Relaxed structures: HfTiN2

Biaxial strain was applied to HfTiN2 in the (11-20) plane. Positive strain is tensile. The atoms and the rest of the lattice relaxed, so that the only stress is the imposed one.

HfTiN2 (P-6m2), -1% biaxial strain in the (11-20) plane, relaxed in PBEsol (Quantum ESPRESSO):
{"group": "Amm2", "cell": {"a": 5.17, "b": 3.046, "c": 5.195}, "sites": [["Hf", "2a", 0, 0, 0.3335], ["N", "4c", 0.2601, 0, 0.9997], ["Ti", "2b", 0.5, 0, 0.6671]]}

HfTiN2 (P-6m2), -2% biaxial strain in the (11-20) plane, relaxed in PBEsol (Quantum ESPRESSO):
{"group": "Amm2", "cell": {"a": 5.117, "b": 3.064, "c": 5.143}, "sites": [["Hf", "2a", 0, 0, 0.3339], ["N", "4c", 0.2603, 0, 0.9994], ["Ti", "2b", 0.5, 0, 0.6673]]}

HfTiN2 (P-6m2), -3% biaxial strain in the (11-20) plane, relaxed in PBEsol (Quantum ESPRESSO):
{"group": "Amm2", "cell": {"a": 5.065, "b": 3.082, "c": 5.09}, "sites": [["Hf", "2a", 0, 0, 0.3345], ["N", "4c", 0.2605, 0, 0.9992], ["Ti", "2b", 0.5, 0, 0.6671]]}

HfTiN2 (P-6m2), -3% biaxial strain in the (11-20) plane, other dimensions held, relaxed in PBEsol (Quantum ESPRESSO):
{"group": "Amm2", "cell": {"a": 5.065, "b": 3.03, "c": 5.09}, "sites": [["Hf", "2a", 0, 0, 0.3343], ["N", "4c", 0.2611, 0, 0.9995], ["Ti", "2b", 0.5, 0, 0.6667]]}
